Crystal record: In5BSbPAs4 (Pm)

This crystal was derived from In5GaP2As4 (Pm; itself made from InAs by substitution) by replacing 50% of the P by Sb in an ordered pattern, then replacing Ga by B.

VASP relaxed the cell in PBE, with PBE PAW potentials (B, P, As, In_d, Sb), a 520 eV cutoff, Gaussian smearing of 0.02 eV. A copy was also relaxed with the machine-learned potential PET-OMat-S.

Computing times, on virtual CPUs of a shared server
Method | k-points | One run
PBE (VASP) | 3×6×2 | 3.4 min on 1 CPU
SCAN (VASP) | 3×6×2 | 17 min on 2 CPUs
HSE06+D3(BJ) (VASP) | 2×3×1 | 6.5 min on 2 CPUs
PET-OMat-S | n/a | under 1 s on 1 CPU
One run is the wall time to compute the 12-atom cell from scratch, at fixed geometry with those k-points, plus any analysis of its bands, orbitals and charges, which differs between methods.

A machine-learned potential finds that this structure, once disturbed, distorts and gains at least 39 meV per atom. The formation energy's elemental references include orthorhombic P.

data_In5BSbPAs4
_symmetry_space_group_name_H-M 'Pm'
_symmetry_Int_Tables_number 6
_cell_length_a 7.411
_cell_length_b 4.219
_cell_length_c 10.429
_cell_angle_alpha 90
_cell_angle_beta 90.86
_cell_angle_gamma 90
loop_
_atom_site_label
_atom_site_fract_x
_atom_site_fract_y
_atom_site_fract_z
Sb1 0.1695 0.5 0.6529
P1 0.3778 0 0.3003
B1 0.5096 0.5 0.2447
As1 0.0015 0 0.0042
As2 0.5003 0.5 0.0436
As3 0.6546 0 0.6836
As4 0.7816 0.5 0.3233
In1 0.1777 0.5 0.9255
In2 0.6584 0 0.9397
In3 0.8068 0.5 0.5803
In4 0.0043 0 0.2574
In5 0.3579 0 0.5444

B has 2 As at 2.10 to 2.16 and 2 P at 2.40 Å.

Property | Method and value
Formation energy (eV/atom) | PBE gives 0.010, PET-OMat-S gives 0.014
Volume per atom (Å³) | PBE gives 27.17, PET-OMat-S gives 27.14

It has no band gap in PBE.

At 0 K, PET-OMat-S finds it unstable, with imaginary vibration at the zone centre (down to 249i cm⁻¹).